Computed properties of Sr3CaRuN4 (P1)

Sr3CaRuN4 was derived from Ca4TiN4 (P-1) by replacing Ti by Ru, then replacing 75% of the Ca by Sr in an ordered pattern.

Method
r2SCAN: meta-GGA DFT, gave the structure
HSE06: hybrid DFT, relaxed for itself
PBEsol: plane-wave DFT, relaxed for itself

Computing times, on virtual CPUs of a shared AMD EPYC server
Method | k-points | One run
r2SCAN | 6×6×4 | 2.7 min on 2 CPUs
PBEsol | 6×6×4 | 4.6 min on 1 CPU
r2SCAN+SOC | 6×6×4 | 6.1 min on 6 CPUs
HSE06 | 6×6×4 | 4.2 min on 8 CPUs
One run is the wall time to compute the 18-atom cell from scratch, at fixed geometry with those k-points, plus any analysis of its bands, orbitals and charges, which differs between methods.

An atom moved by 1.1 Å as the cell relaxed, so its bonds may not be those that it was built with. The cell's proportions changed by 22% as it relaxed. The relaxed crystal lies within 0.1 Å of the higher symmetry Cc. In a test of crystals so near a higher symmetry, about one in twenty had stopped over 1 meV per atom short of its minimum. The density of states is a broadened average over interpolated bands, and can be 20% or more from the value at the Fermi level itself.

Properties
Property | Method and value
Band gap (eV) | r2SCAN gives 0.07, HSE06 gives 0.58, PBEsol gives 0.00
Formation energy (eV/atom) | r2SCAN gives −0.615, HSE06 gives −0.431, PBEsol gives −0.567
Volume per atom (Å³) | r2SCAN gives 17.60, HSE06 gives 17.51, PBEsol gives 17.27
Density of states within 0.4 eV of E_F (states/eV per atom) | PBEsol gives 0.46

Stability
At 0 K, r2SCAN finds no imaginary vibration at the zone centre.

Structure
The crystal is triclinic (P1). Its primitive cell in POSCAR format:
Sr3CaRuN4
1.0
6.8096 0.2864 -0.3683
2.8029 5.7867 -0.2534
1.4979 2.3628 8.0864
N Sr Ca Ru
8 6 2 2
Direct
0.0168 0.296 0.8931
0.9707 0.6933 0.1112
0.0287 0.1652 0.6111
0.9837 0.8126 0.393
0.416 0.3069 0.6576
0.5487 0.7407 0.349
0.449 0.7859 0.848
0.5859 0.2253 0.1575
0.2208 0.3616 0.3725
0.7824 0.6253 0.6302
0.2173 0.9053 0.1303
0.78 0.0842 0.872
0.7306 0.2414 0.4376
0.2696 0.4699 0.9382
0.2552 0.7683 0.5477
0.7448 0.5243 0.0466
0.2667 0.1131 0.7522
0.7333 0.8807 0.2522